Relaxed structures from a DFT study of Na on Al's site in Y3Al5O12 (Ia-3d)

They can include metastable forms and reference structures, such as a clean host or a free molecule. Learned potentials proposed many of the starting structures, and made any amorphous part.

A periodic cell (Al19NaO48Y12, charge +3, atomic moments summing to 0.9 μB), relaxed in r2SCAN:
80
Lattice="6.0052 6.0052 -6.0052 6.0052 6.0052 6.0052 6.0052 -6.0052 -6.0052" pbc="T T T"
O 11.613 0.619 -10.211
Al 10.456 0.007 -9.015
Al 9.006 2.99 -8.994
O 13.289 2.373 -8.674
O 9.326 1.198 -8.381
Al 12.031 2.989 -7.522
O 8.4 3.399 -7.214
O 7.827 -0.485 -6.48
O 6.58 -4.174 -6.395
O 11.47 1.729 -6.427
O 12.578 4.233 -6.366
Y 9.051 1.446 -6.071
Al 9.028 4.507 -5.963
Y 14.985 4.545 -5.962
Al 9.075 -1.569 -5.935
Al 6.085 -0.081 -5.878
O 6.698 1.755 -5.502
O 10.263 -0.401 -5.36
O 7.793 5.68 -5.362
O 13.714 6.4 -5.402
O 9.641 3.262 -4.865
O 14.38 2.653 -4.794
O 8.523 -2.785 -4.728
Y 5.974 -3.031 -4.52
Y 12.017 2.914 -4.528
Al 5.96 3.052 -4.483
O 12.415 0.597 -4.257
O 6.368 -0.669 -4.151
O 11.476 5.369 -4.147
O 10.053 5.6 -3.982
O 8.616 1.207 -3.648
O 15.336 4.818 -3.631
O 4.764 2.424 -3.377
O 7.225 3.615 -3.379
O 13.224 8.438 -3.4
Al 9.012 2.928 -3.107
Y 4.487 0.004 -2.999
Al 7.481 0.056 -2.994
Y 10.521 0.068 -3.001
Al 14.991 3.046 -3.019
Y 7.369 5.939 -3.021
Al 8.93 -2.745 -2.918
Y 13.482 6.023 -2.947
O 9.505 4.849 -2.825
O 10.789 2.38 -2.668
O 13.189 3.656 -2.669
O 4.799 -2.442 -2.643
O 2.62 1.248 -2.436
O 8.617 -1.105 -2.335
Na 10.215 6.715 -2.136
O 6.355 0.677 -1.8
O 5.609 5.372 -1.822
Y 5.982 3.003 -1.494
Al 11.974 3.048 -1.532
Y 12.142 9.205 -1.516
O 12.092 6.961 -1.422
O 8.477 2.748 -1.257
O 9.535 8.61 -1.254
O 3.603 3.381 -1.237
O 4.204 -0.37 -0.659
O 7.854 6.305 -0.697
O 10.192 0.389 -0.591
O 11.348 4.266 -0.405
Y 2.934 1.482 -0.202
Al 5.974 0.033 -0.084
Al 11.976 0.052 -0.002
Al 8.966 1.527 -0.019
Al 6.006 5.966 -0.008
Al 8.957 7.514 0.038
Y 8.973 4.493 0.161
O 5.299 1.758 0.404
O 6.584 4.191 0.374
O 11.401 10.246 0.363
O 10.232 6.402 0.58
O 9.602 2.608 1.231
Al 5.959 2.976 1.508
O 8.646 4.797 2.414
O 4.75 3.544 2.691
Al 7.51 6.025 2.987
O 6.374 5.481 4.218

A periodic cell (Al39NaO96Y24, charge -2), relaxed in r2SCAN:
160
Lattice="0 0 -12.0104 0 12.0104 0 12.0104 0 0" pbc="T T T"
Y 2.969 1.482 -11.983
Y 9.018 4.511 -12.008
Al 8.999 7.52 -12.005
Al 3.074 10.502 -11.982
O 5.399 1.793 -11.638
O 6.593 4.225 -11.635
O 0.654 7.753 -11.636
O 11.21 9.989 -11.632
O 7.752 0.375 -11.356
O 4.219 5.641 -11.418
O 10.225 6.403 -11.393
O 2.022 11.632 -11.211
O 9.566 2.627 -10.81
O 2.468 3.401 -10.753
O 8.396 8.639 -10.779
O 3.655 9.325 -10.791
Y 0.027 2.969 -10.529
Al 5.997 3.008 -10.506
Al 11.981 8.937 -10.502
Y 6.012 9.003 -10.511
O 0.372 5.399 -10.217
O 6.371 6.611 -10.22
O 5.607 11.392 -10.225
O 11.632 0.801 -9.989
O 8.633 4.795 -9.615
O 2.639 7.21 -9.604
O 9.383 10.81 -9.568
O 3.401 1.258 -9.543
O 7.209 2.407 -9.372
O 4.811 3.639 -9.359
O 1.2 9.568 -9.384
O 10.79 8.356 -9.325
Y 1.481 0.028 -9.042
Al 3.023 3.023 -8.988
Al 9.003 2.998 -9.013
Al 1.505 5.998 -9.003
Y 4.502 6.012 -9.008
Al 7.503 6.006 -9.007
Y 10.511 5.999 -9.003
Al 2.998 9.004 -9.013
Al 9.012 9.013 -9.004
Al 4.491 12.005 -9
Y 7.499 12.008 -9.019
Al 10.502 0.029 -8.937
O 1.258 2.468 -8.61
O 10.778 3.614 -8.639
O 4.793 8.393 -8.627
O 7.216 9.614 -8.634
O 9.324 1.22 -8.356
O 2.651 4.811 -8.372
O 8.626 7.217 -8.393
O 3.371 10.779 -8.397
O 5.641 0.593 -7.791
O 6.374 5.407 -7.789
O 0.375 6.594 -7.787
O 11.635 11.356 -7.753
Y 6.011 3.003 -7.508
Al 12.005 3.011 -7.52
Y 0.002 9.019 -7.5
Al 6.004 9.007 -7.504
O 3.639 2.651 -7.2
O 8.392 3.384 -7.217
O 2.396 8.634 -7.216
O 9.603 9.372 -7.21
O 1.793 0.373 -6.611
O 10.219 5.639 -6.61
O 4.221 6.376 -6.604
O 7.786 11.635 -6.594
O 11.392 1.786 -6.403
O 0.592 4.22 -6.37
O 6.603 7.789 -6.375
O 5.4 10.22 -6.372
Al 0 0 -6.005
Al 6.005 0 -6.005
Al 3.007 1.505 -6.013
Y 9.003 1.5 -5.999
Y 3.002 4.502 -5.999
Al 9.006 4.507 -6.006
Al 0 6.005 -6.006
Al 6.005 6.005 -6.005
Al 3.003 7.504 -6.005
Y 9.008 7.509 -6.012
Y 3.007 10.511 -6.012
Al 9.002 10.505 -5.998
O 6.61 1.791 -5.639
O 5.406 4.222 -5.636
O 11.418 7.791 -5.641
O 0.618 10.225 -5.608
O 4.224 0.376 -5.417
O 7.789 5.635 -5.407
O 1.79 6.372 -5.401
O 10.217 11.638 -5.4
O 2.406 2.639 -4.801
O 9.614 3.377 -4.795
O 3.618 8.627 -4.794
O 8.371 9.359 -4.811
Al 6.005 3.004 -4.507
Y 12.008 2.992 -4.511
Al 0.005 9 -4.491
Y 5.998 9.008 -4.502
O 0.375 0.654 -4.258
O 11.635 5.417 -4.224
O 5.635 6.604 -4.222
O 6.369 11.418 -4.219
O 2.686 10.791 -3.655
O 8.639 1.232 -3.614
O 3.383 4.794 -3.619
O 9.358 7.199 -3.639
O 4.794 2.397 -3.377
O 7.217 3.618 -3.384
O 1.232 8.397 -3.372
O 10.752 9.543 -3.401
Al 1.508 11.982 -3.074
Y 4.51 0.003 -2.992
Al 7.52 0.006 -3.011
Al 2.998 2.998 -3.007
Al 9.012 3.007 -2.998
Y 1.499 6.012 -3.008
Al 4.506 6.005 -3.004
Y 7.508 5.998 -3.003
Al 10.505 6.013 -3.008
Al 3.007 9.013 -2.998
Al 8.987 8.988 -3.023
Y 10.528 11.983 -2.969
O 1.22 3.655 -2.686
O 7.199 8.372 -2.652
O 10.81 2.443 -2.627
O 4.801 9.604 -2.639
O 8.609 10.753 -2.468
O 2.627 1.201 -2.443
O 9.371 4.801 -2.407
O 3.376 7.216 -2.396
O 0.378 11.21 -2.022
O 6.403 0.619 -1.786
O 5.638 5.4 -1.791
O 11.638 6.611 -1.793
Y 5.998 3.008 -1.5
Al 0.028 3.074 -1.509
Al 6.013 9.003 -1.506
Y 11.983 9.042 -1.482
O 9.542 8.61 -1.258
O 8.355 2.686 -1.22
O 3.614 3.372 -1.232
O 2.443 9.384 -1.201
O 9.988 0.379 -0.8
O 4.258 11.636 -0.655
O 1.785 5.607 -0.618
O 7.791 6.37 -0.593
O 0.799 2.022 -0.379
O 11.356 4.258 -0.376
O 5.417 7.786 -0.376
O 6.611 10.218 -0.373
Na 0 0 0
Al 6.005 0 0
Al 8.936 1.509 -0.029
Al 3.01 4.491 -0.005
Al 0 6.005 0
Al 6.005 6.005 0
Y 2.991 7.5 -0.003
Y 9.041 10.528 -0.028

A periodic cell (Al39NaO96Y24), relaxed in r2SCAN:
160
Lattice="0 0 -12.0104 0 12.0104 0 12.0104 0 0" pbc="T T T"
Y 2.996 1.506 -11.967
Al 5.994 6.011 -12.005
Al 8.992 7.517 -12.009
Al 3.096 10.492 -11.979
Al 5.997 12.006 -12.008
Y 9.051 10.474 -11.913
Al 8.877 1.62 -11.755
O 10.31 0.517 -11.596
O 5.403 1.798 -11.615
O 6.612 4.223 -11.638
O 0.648 7.75 -11.648
O 11.246 10.002 -11.644
O 7.749 0.353 -11.378
O 4.216 5.638 -11.413
O 10.219 6.404 -11.401
O 2.057 11.628 -11.183
O 8.397 8.634 -10.772
O 3.657 9.312 -10.787
O 9.536 2.822 -10.705
O 2.453 3.418 -10.743
Y 0.026 3.115 -10.558
Al 5.987 3.03 -10.491
Al 11.987 8.926 -10.51
Y 5.989 8.992 -10.497
O 11.186 0.735 -10.399
O 0.351 5.405 -10.228
O 6.353 6.622 -10.205
O 5.605 11.403 -10.211
O 8.603 4.852 -9.552
O 2.625 7.195 -9.6
O 3.399 1.26 -9.54
O 9.312 10.767 -9.544
O 7.199 2.414 -9.361
O 1.207 9.563 -9.39
O 4.796 3.644 -9.347
O 10.781 8.366 -9.333
Y 1.567 11.956 -9.05
Al 4.494 0.007 -8.99
Al 3.002 3.012 -8.991
Al 8.975 3.082 -8.954
Al 1.485 5.992 -9.002
Y 4.482 5.995 -8.996
Al 7.472 6.045 -8.966
Y 10.48 6.014 -8.99
Al 3 8.972 -9.008
Al 8.985 8.991 -8.967
Y 7.441 11.997 -8.971
Al 10.382 12.001 -8.946
O 1.152 2.341 -8.703
O 10.777 3.647 -8.616
O 4.777 8.386 -8.606
O 7.191 9.604 -8.613
O 9.301 1.234 -8.371
O 2.601 4.778 -8.375
O 8.61 7.244 -8.356
O 3.368 10.78 -8.407
O 11.666 11.469 -7.903
O 5.619 0.602 -7.766
O 6.35 5.415 -7.762
O 0.36 6.599 -7.787
Y 5.987 3.02 -7.485
Al 11.999 3.002 -7.533
Y 0.009 8.974 -7.514
Al 5.985 8.996 -7.479
O 3.598 2.651 -7.208
O 8.379 3.395 -7.183
O 2.389 8.631 -7.213
O 9.615 9.379 -7.201
O 1.815 0.365 -6.652
O 10.21 5.642 -6.591
O 4.209 6.365 -6.591
O 7.773 11.64 -6.598
O 11.384 1.79 -6.416
O 0.602 4.202 -6.382
O 5.393 10.225 -6.352
O 6.604 7.792 -6.346
Al 0.032 0.034 -6.09
Al 5.999 0.001 -5.973
Al 3.01 1.5 -6.007
Y 8.978 1.522 -6.007
Y 2.998 4.502 -5.985
Al 9.008 4.511 -5.968
Al 5.993 6.006 -5.982
Al 12.004 5.994 -6.003
Al 2.994 7.498 -5.997
Y 9.004 7.508 -5.973
Y 3.015 10.499 -6.001
Al 8.981 10.503 -6.01
O 0.577 10.238 -5.67
O 6.608 1.787 -5.623
O 5.405 4.214 -5.604
O 11.413 7.781 -5.646
O 10.234 11.641 -5.489
O 4.223 0.374 -5.394
O 7.783 5.632 -5.372
O 1.776 6.367 -5.397
O 2.405 2.63 -4.793
O 9.624 3.363 -4.769
O 3.612 8.624 -4.789
O 8.381 9.405 -4.769
Y -0.001 2.995 -4.517
Al 6.01 2.994 -4.478
Al 0.006 9.001 -4.522
Y 5.991 9.006 -4.482
O 0.41 0.652 -4.337
O 11.625 5.396 -4.223
O 5.628 6.611 -4.198
O 6.396 11.413 -4.18
O 2.675 10.79 -3.665
O 8.662 1.198 -3.636
O 3.37 4.791 -3.604
O 9.345 7.194 -3.609
O 4.785 2.39 -3.36
O 1.22 8.412 -3.387
O 10.731 9.539 -3.446
O 7.233 3.565 -3.33
Y 10.553 11.903 -3.255
Al 1.505 11.991 -3.109
Y 4.507 0.003 -2.982
Al 7.535 0.016 -2.958
Al 2.99 2.991 -3
Al 9.038 2.957 -2.97
Y 1.491 6.008 -3.012
Al 4.492 6.006 -2.988
Y 7.49 5.986 -2.999
Al 10.495 5.993 -3.006
Al 2.997 9.017 -2.995
Al 8.99 8.992 -2.988
O 1.207 3.637 -2.684
O 10.823 2.319 -2.593
O 7.215 8.428 -2.632
O 4.787 9.608 -2.623
O 2.603 1.191 -2.424
O 9.37 4.766 -2.394
O 3.358 7.222 -2.388
O 8.726 10.876 -2.298
O 0.295 11.225 -2.125
O 6.391 0.63 -1.77
O 5.629 5.392 -1.782
O 11.626 6.62 -1.803
Al 0.033 3.036 -1.507
Y 5.978 2.997 -1.482
Al 6.005 9.013 -1.488
Y 11.968 9.013 -1.51
O 8.464 2.567 -1.161
O 3.611 3.364 -1.221
O 9.557 8.625 -1.238
O 2.413 9.407 -1.199
O 1.778 5.604 -0.621
O 7.778 6.385 -0.603
O 4.259 11.642 -0.644
O 11.355 4.263 -0.412
O 5.406 7.787 -0.374
O 6.609 10.219 -0.35
O 0.791 2.021 -0.326
Na 0.228 11.917 -0.159
Al 3.007 4.497 -0.005
Y 9.01 4.556 -0.018
Al 12.005 6.018 -0.023
Y 2.987 7.495 -0.014

A periodic cell (Al19NaO48Y12), relaxed in HSE06:
80
Lattice="6.0052 6.0052 -6.0052 6.0052 6.0052 6.0052 6.0052 -6.0052 -6.0052" pbc="T T T"
O 11.177 0.731 -10.409
Al 10.382 -0.015 -8.954
O 13.169 2.36 -8.723
O 9.295 1.227 -8.385
Al 12.012 3.003 -7.541
O 8.413 3.429 -7.19
O 7.777 -0.403 -6.638
O 11.4 1.782 -6.442
O 12.621 4.19 -6.38
O 6.811 -3.966 -6.314
Al 12.043 0.036 -6.109
Al 8.993 -1.52 -6.039
Y 8.969 1.51 -6.046
Al 9.123 4.494 -5.958
Y 15.073 4.462 -5.906
O 6.665 1.745 -5.662
O 10.239 -0.367 -5.522
O 13.765 6.341 -5.392
O 8.066 5.615 -5.178
O 14.422 2.626 -4.795
O 9.689 3.291 -4.787
O 8.45 -2.549 -4.728
Y 6.034 -2.874 -4.548
Al 5.996 2.907 -4.507
Y 12.005 2.975 -4.526
O 12.407 0.659 -4.347
O 6.388 -0.592 -4.201
O 11.612 5.393 -4.234
O 8.67 1.169 -3.652
O 9.381 7.235 -3.555
O 15.326 4.756 -3.549
O 7.235 3.511 -3.364
O 13.227 8.429 -3.395
Y 10.541 -0.125 -3.285
O 4.788 2.348 -3.334
Y 7.578 5.919 -3.056
Al 2.981 -2.916 -2.968
Y 4.49 0.015 -2.981
Al 7.539 0 -2.973
Al 9.05 2.917 -2.988
Al 2.978 2.969 -2.978
Al 10.501 5.997 -3.013
Y 13.449 5.985 -2.996
Al 8.999 8.996 -2.989
O 13.192 3.623 -2.687
O 4.787 -2.362 -2.624
O 10.825 2.295 -2.58
O 2.583 1.21 -2.397
O 9.38 4.751 -2.418
O 8.724 -1.138 -2.294
O 5.67 5.456 -1.921
O 6.396 0.614 -1.79
O 11.626 6.617 -1.806
Y 6.004 2.955 -1.514
Al 12.038 3.022 -1.5
Y 11.96 9.035 -1.518
O 8.465 2.563 -1.164
O 3.624 3.353 -1.215
O 9.553 8.644 -1.241
O 7.821 6.372 -0.665
O 4.256 -0.356 -0.65
O 11.36 4.264 -0.41
Na 0.241 -0.084 -0.16
Al 6.007 -0.019 -0.021
Y 9.034 4.543 -0.024
Al 12.01 6.021 -0.017
Al 9.01 7.512 -0.02
Y 3.004 1.504 0.063
Al 8.885 1.609 0.249
O 6.593 4.231 0.311
O 10.32 0.507 0.427
O 5.429 1.785 0.357
O 11.264 9.989 0.367
O 10.235 6.403 0.591
O 9.56 2.808 1.283
Al 6.009 3.015 1.477
O 8.66 4.854 2.371
O 4.746 3.554 2.569
Al 7.484 6.023 2.911
O 6.277 5.246 3.883

A periodic cell (Al19NaO48Y12, charge -2), relaxed in HSE06:
80
Lattice="6.0052 6.0052 -6.0052 6.0052 6.0052 6.0052 6.0052 -6.0052 -6.0052" pbc="T T T"
O 11.635 0.786 -9.992
Al 10.508 0.026 -8.936
O 13.247 2.435 -8.636
O 9.327 1.209 -8.354
Al 12.015 3.003 -7.527
O 8.442 3.387 -7.2
O 7.787 -0.405 -6.608
O 6.795 -3.986 -6.384
O 11.412 1.779 -6.41
O 12.601 4.207 -6.371
Al 9.011 -1.521 -6.005
Al 6.007 -0.001 -6.006
Y 8.992 1.49 -6.004
Al 9.083 4.499 -5.979
Y 15.054 4.521 -6.026
O 6.664 1.752 -5.641
O 10.215 -0.366 -5.418
O 13.765 6.371 -5.35
O 8.028 5.626 -5.22
O 8.444 -2.629 -4.772
O 14.415 2.643 -4.788
O 9.665 3.318 -4.796
Y 6.026 -3.045 -4.522
Al 5.979 2.928 -4.502
Y 12.015 2.985 -4.514
O 12.378 0.656 -4.253
O 6.372 -0.59 -4.21
O 11.608 5.404 -4.226
O 8.651 1.218 -3.604
O 15.401 4.81 -3.571
O 9.384 7.239 -3.571
O 7.201 3.568 -3.389
O 13.231 8.406 -3.362
O 4.797 2.345 -3.32
Al 3.004 -3.003 -3.004
Y 4.514 -0.004 -2.987
Al 7.527 -0.003 -3.006
Y 10.527 -0.019 -2.965
Al 3.004 3.001 -3.004
Al 9.01 3.002 -3.004
Y 7.493 6.023 -3.044
Al 10.491 6.006 -3.003
Y 13.505 6.006 -3.022
O 13.222 3.657 -2.687
O 4.789 -2.404 -2.646
O 10.819 2.434 -2.618
O 8.636 -1.235 -2.438
O 2.619 1.193 -2.437
O 9.368 4.785 -2.403
O 6.41 0.599 -1.781
O 5.642 5.348 -1.755
O 11.647 6.592 -1.798
Y 6.005 3.02 -1.493
Al 12.04 3.075 -1.506
Y 11.994 9.047 -1.487
O 8.354 2.684 -1.211
O 3.605 3.36 -1.22
O 9.576 8.633 -1.237
O 9.993 0.377 -0.789
O 4.255 -0.368 -0.658
O 7.804 6.369 -0.59
O 11.355 4.251 -0.366
Na 0.002 -0.001 -0.001
Al 6.007 -0.001 -0.001
Y 2.965 1.483 0.018
Al 8.937 1.503 -0.029
Y 9.027 4.512 -0.004
Al 6.007 6.004 -0.001
Al 9.008 7.525 -0.004
O 5.418 1.796 0.363
O 6.608 4.224 0.403
O 11.225 9.988 0.376
O 10.232 6.408 0.6
O 9.578 2.616 1.192
Al 6.005 3 1.52
O 8.693 4.794 2.345
O 4.772 3.568 2.627
Al 7.512 5.977 2.928
Al 3.004 3.002 3.001
O 6.384 5.218 3.983

A periodic cell (Al19NaO48Y12, charge -1, net moment 1 μB), relaxed in HSE06:
80
Lattice="6.0052 6.0052 -6.0052 6.0052 6.0052 6.0052 6.0052 -6.0052 -6.0052" pbc="T T T"
O 11.658 0.887 -9.923
Al 10.485 0.018 -8.853
O 13.144 2.313 -8.672
O 9.335 1.225 -8.339
Al 11.962 2.991 -7.52
O 8.444 3.389 -7.203
O 7.791 -0.397 -6.604
O 6.771 -3.963 -6.361
O 11.395 1.767 -6.402
O 12.598 4.19 -6.391
Al 9.012 -1.518 -6.001
Y 8.991 1.494 -5.987
Al 9.077 4.496 -5.974
Y 15.041 4.509 -6.038
Al 12.007 5.999 -6.009
O 6.667 1.766 -5.638
O 10.222 -0.372 -5.418
O 13.764 6.363 -5.36
O 8.007 5.622 -5.218
O 8.439 -2.629 -4.761
O 14.421 2.647 -4.782
O 9.663 3.319 -4.789
Y 6.049 -2.884 -4.571
Al 5.976 2.935 -4.498
Y 12.021 2.981 -4.515
O 12.381 0.654 -4.254
O 6.372 -0.579 -4.22
O 11.623 5.395 -4.231
O 8.658 1.202 -3.595
O 15.425 4.836 -3.571
O 9.383 7.223 -3.571
O 7.209 3.569 -3.384
O 13.247 8.411 -3.374
O 4.797 2.352 -3.316
Y 4.508 0.014 -2.983
Al 7.523 -0.006 -3.002
Y 10.533 -0.036 -2.973
Al 3.008 3.002 -3.001
Al 9.028 2.978 -3
Y 7.577 5.911 -3.031
Al 10.522 6.011 -3.006
Y 13.503 6.021 -3.031
O 4.789 -2.382 -2.663
O 13.235 3.667 -2.691
O 10.828 2.422 -2.623
O 8.596 -1.282 -2.449
O 2.614 1.196 -2.425
O 9.403 4.777 -2.405
O 6.407 0.598 -1.782
O 5.677 5.358 -1.767
O 11.659 6.626 -1.807
Y 6.006 2.99 -1.486
Al 12.042 3.082 -1.521
Y 12.026 9.063 -1.487
O 9.523 8.62 -1.254
O 8.36 2.687 -1.215
O 3.606 3.37 -1.219
O 9.989 0.361 -0.784
O 4.245 -0.366 -0.649
O 7.809 6.356 -0.591
O 11.358 4.284 -0.401
Na 12.017 0.014 -0.023
Y 2.957 1.484 0.011
Al 8.935 1.502 -0.036
Y 9.029 4.509 0.007
Al 6.017 6 0.009
Al 12.013 6.036 -0.02
Al 9.002 7.518 0.004
O 5.41 1.79 0.368
O 6.609 4.217 0.391
O 11.225 10.003 0.378
O 10.238 6.414 0.597
O 9.604 2.604 1.186
Al 6.014 2.995 1.512
O 8.698 4.798 2.336
O 4.786 3.563 2.63
Al 7.516 5.978 2.925
Al 3.046 2.982 2.978
Al 9.014 3.013 2.995
O 6.389 5.223 3.982

A periodic cell (Al19NaO48Y12, charge +2), relaxed in HSE06:
80
Lattice="6.0052 6.0052 -6.0052 6.0052 6.0052 6.0052 6.0052 -6.0052 -6.0052" pbc="T T T"
O 11.614 0.851 -9.934
Al 14.999 3.025 -8.984
Al 10.48 0.054 -8.901
O 13.253 2.488 -8.632
O 9.261 1.232 -8.362
Al 12.008 2.987 -7.509
O 8.271 3.43 -7.263
O 7.77 -0.417 -6.637
O 11.39 1.761 -6.412
O 12.623 4.174 -6.368
Y 8.943 1.502 -6.071
Al 8.963 -1.535 -6.024
Al 6.041 -0.045 -5.965
Al 12.014 0.007 -6.044
Y 14.984 4.401 -5.954
Al 9.03 4.502 -6.017
Al 12.013 5.935 -6.041
O 6.655 1.707 -5.641
Na 6.107 5.65 -5.521
O 10.168 -0.364 -5.426
O 13.848 6.233 -5.393
O 8.126 5.7 -5.156
O 9.606 3.301 -4.87
O 8.372 -2.68 -4.816
O 14.409 2.614 -4.78
Y 11.957 3 -4.559
Al 5.968 2.86 -4.495
Y 5.935 -3.02 -4.449
O 6.392 -0.632 -4.174
O 12.346 0.655 -4.235
O 11.617 5.383 -4.244
O 8.603 1.213 -3.61
O 15.424 4.787 -3.566
O 9.453 7.306 -3.558
O 7.18 3.587 -3.418
Y 10.433 0.022 -3.261
O 4.79 2.323 -3.32
Al 8.942 3.027 -3.082
Al 3.014 -2.943 -2.974
Y 4.528 0.005 -2.974
Al 3.026 2.985 -2.979
Y 13.505 5.891 -2.986
Al 10.495 6.002 -3.033
Y 7.516 6.117 -2.954
Al 7.509 -0.004 -2.946
O 10.681 2.467 -2.701
O 13.186 3.614 -2.685
O 4.776 -2.396 -2.603
O 2.647 1.24 -2.383
O 9.359 4.788 -2.398
O 8.738 -1.136 -2.322
O 6.378 0.58 -1.758
O 5.636 5.375 -1.757
O 11.659 6.587 -1.816
Al 11.876 3.143 -1.64
Y 5.986 3.063 -1.527
Y 11.883 8.843 -1.456
O 11.658 0.599 -1.297
O 3.603 3.352 -1.202
O 9.555 8.598 -1.245
O 8.237 2.652 -1.036
O 4.261 -0.415 -0.671
O 12.403 1.653 -0.71
O 7.805 6.374 -0.59
O 11.421 4.192 -0.344
Y 9.055 4.545 -0.058
Al 9.022 7.495 0.008
Y 3.169 1.452 0.078
O 11.162 9.864 0.321
O 5.442 1.787 0.351
O 6.553 4.274 0.393
Al 8.27 1.882 0.562
O 10.259 6.379 0.589
O 9.637 2.703 1.253
Al 5.915 3.072 1.47
O 7.324 2.326 2.252
O 8.626 4.824 2.389
O 4.827 3.673 2.686
Al 7.576 6.119 2.873
O 6.491 5.525 4.253

A periodic cell (Al19NaO48Y12), relaxed in DD-RSH-CAM:
80
Lattice="6.0052 6.0052 -6.0052 6.0052 6.0052 6.0052 6.0052 -6.0052 -6.0052" pbc="T T T"
O 11.145 0.724 -10.419
Al 10.382 -0.008 -8.957
O 13.171 2.388 -8.725
O 9.289 1.22 -8.388
Al 12.012 3.005 -7.539
O 8.432 3.416 -7.187
O 7.774 -0.405 -6.623
O 11.421 1.784 -6.441
O 12.604 4.192 -6.377
O 6.806 -3.954 -6.315
Al 12.047 0.04 -6.112
Al 8.995 -1.516 -6.04
Y 8.968 1.502 -6.044
Al 9.127 4.488 -5.961
Al 12.012 5.987 -6.02
Y 15.076 4.462 -5.903
O 6.655 1.741 -5.66
O 10.237 -0.367 -5.532
O 13.767 6.341 -5.401
O 8.072 5.613 -5.193
O 14.44 2.63 -4.801
O 9.679 3.287 -4.792
O 8.465 -2.558 -4.738
Y 6.038 -2.87 -4.546
Al 5.996 2.897 -4.501
Y 12.007 2.971 -4.529
O 12.405 0.641 -4.346
O 6.386 -0.585 -4.197
O 11.608 5.41 -4.226
O 8.677 1.166 -3.627
O 15.329 4.759 -3.537
O 9.375 7.232 -3.548
O 7.232 3.498 -3.357
O 13.218 8.449 -3.388
Y 10.539 -0.141 -3.298
O 4.792 2.354 -3.325
Y 7.583 5.919 -3.056
Al 2.98 -2.916 -2.971
Y 4.494 0.01 -2.975
Al 7.536 0 -2.971
Al 9.053 2.916 -2.988
Al 10.496 6.002 -3.01
Y 13.448 5.985 -2.994
Al 9.002 8.993 -2.993
O 13.193 3.619 -2.689
O 4.791 -2.38 -2.631
O 10.829 2.329 -2.59
O 2.588 1.209 -2.42
O 9.375 4.756 -2.43
O 8.721 -1.141 -2.316
O 5.675 5.479 -1.93
O 6.397 0.603 -1.787
O 11.629 6.601 -1.809
Y 6.004 2.953 -1.509
Al 12.04 3.03 -1.503
Y 11.965 9.029 -1.516
O 8.479 2.563 -1.156
O 3.607 3.354 -1.214
O 9.543 8.653 -1.243
O 7.826 6.371 -0.653
O 4.256 -0.354 -0.634
O 11.372 4.262 -0.404
Na 0.229 -0.077 -0.157
Y 9.04 4.545 -0.024
Al 12.005 6.021 -0.017
Al 9.013 7.517 -0.028
Y 3.002 1.506 0.055
Al 8.888 1.604 0.253
O 6.575 4.228 0.309
O 10.31 0.506 0.442
O 5.442 1.788 0.356
O 11.272 9.975 0.372
O 10.231 6.407 0.575
O 9.535 2.81 1.284
Al 6.008 3.013 1.476
O 8.666 4.857 2.383
O 4.753 3.544 2.577
Al 7.486 6.019 2.909
Al 8.982 8.975 3.026
O 6.276 5.252 3.876

A periodic cell (Al19NaO48Y12, charge -1, net moment 1 μB), relaxed in DD-RSH-CAM:
80
Lattice="6.0052 6.0052 -6.0052 6.0052 6.0052 6.0052 6.0052 -6.0052 -6.0052" pbc="T T T"
O 11.65 0.762 -9.989
Al 10.512 0.03 -8.93
O 13.27 2.453 -8.606
O 9.327 1.209 -8.368
Al 12.014 2.996 -7.519
O 8.453 3.38 -7.201
O 7.792 -0.393 -6.583
O 6.794 -3.956 -6.382
O 11.423 1.78 -6.401
O 12.582 4.21 -6.366
Y 14.88 4.549 -6.076
Al 9.011 -1.52 -6.001
Y 9.021 1.481 -6.013
Al 9.081 4.494 -5.969
O 6.623 1.776 -5.675
O 10.218 -0.369 -5.424
O 13.735 6.395 -5.363
O 8.014 5.617 -5.228
O 8.469 -2.635 -4.767
O 14.424 2.662 -4.795
O 9.653 3.308 -4.794
Y 6.043 -3.035 -4.515
Y 12.001 2.973 -4.502
Al 6.037 2.813 -4.425
O 6.369 -0.561 -4.21
O 12.372 0.636 -4.243
O 11.606 5.418 -4.227
O 8.643 1.215 -3.59
O 15.412 4.816 -3.572
O 9.386 7.242 -3.521
O 7.2 3.552 -3.382
O 13.234 8.424 -3.381
O 4.798 2.336 -3.313
Al 3.029 -3.007 -3.018
Y 4.509 -0.019 -2.973
Al 7.521 -0.006 -3.003
Y 10.522 -0.021 -2.958
Al 9.022 2.997 -2.991
Al 15.007 3.007 -3.006
Y 7.505 6.033 -3.028
Al 10.499 6.002 -2.997
Y 13.51 5.991 -3.024
O 13.219 3.657 -2.694
O 4.802 -2.424 -2.646
O 10.823 2.436 -2.607
O 2.617 1.192 -2.454
O 8.63 -1.241 -2.447
O 9.371 4.782 -2.416
O 6.406 0.58 -1.778
O 11.666 6.581 -1.809
O 5.651 5.367 -1.748
Y 12.091 9.03 -1.574
Y 5.995 3.037 -1.475
Al 12.045 3.092 -1.506
O 8.368 2.685 -1.208
O 3.585 3.364 -1.225
O 9.662 8.691 -1.16
O 9.963 0.337 -0.753
O 4.243 -0.367 -0.639
O 7.822 6.386 -0.571
O 11.369 4.256 -0.363
Al 5.975 0.018 0.006
Na 12.014 0.069 -0.032
Y 2.955 1.488 0.007
Al 8.934 1.51 -0.024
Y 9.036 4.517 -0.004
Al 6.016 6.006 0.006
Al 12.009 5.996 -0.011
Al 9.029 7.532 0.013
O 5.407 1.81 0.355
O 6.6 4.224 0.397
O 11.204 9.964 0.442
O 10.24 6.406 0.592
O 9.578 2.617 1.189
Al 6.001 3.003 1.499
O 8.695 4.788 2.362
O 4.79 3.552 2.633
Al 7.514 5.97 2.929
Al 3.026 3.003 3
O 6.385 5.217 3.993
